Relaxed structures: NbTe4

In NbTe4, every Nb atom was replaced by Sb or Ta. Each began in the structure of NbTe4, and the atoms and the lattice relaxed within its symmetry.

NbTe4 (P4/mcc), relaxed in LDA (GPAW):
{"group": "P4/mcc", "cell": {"a": 6.416, "c": 6.719}, "sites": [["Nb", "2a", 0, 0, 0.25], ["Te", "8m", 0.1461, 0.3259, 0.5]]}

SbTe4 (P4/mcc), unstable to distortion according to a learned potential, relaxed in LDA (SIESTA):
{"group": "P4/mcc", "cell": {"a": 6.402, "c": 7.531}, "sites": [["Sb", "2a", 0, 0, 0.25], ["Te", "8m", 0.1808, 0.3641, 0.5]]}

SbTe4 (P4/mcc), held on the lattice of NbTe4, relaxed in PBE (VASP):
{"group": "P4/mcc", "cell": {"a": 6.612, "c": 6.935}, "sites": [["Sb", "2a", 0, 0, 0.25], ["Te", "8m", 0.1735, 0.374, 0.5]]}

SbTe4 (P4/mcc), held on the lattice of NbTe4, relaxed in LDA (SIESTA):
{"group": "P4/mcc", "cell": {"a": 6.499, "c": 6.757}, "sites": [["Sb", "2a", 0, 0, 0.25], ["Te", "8m", 0.1826, 0.3768, 0.5]]}
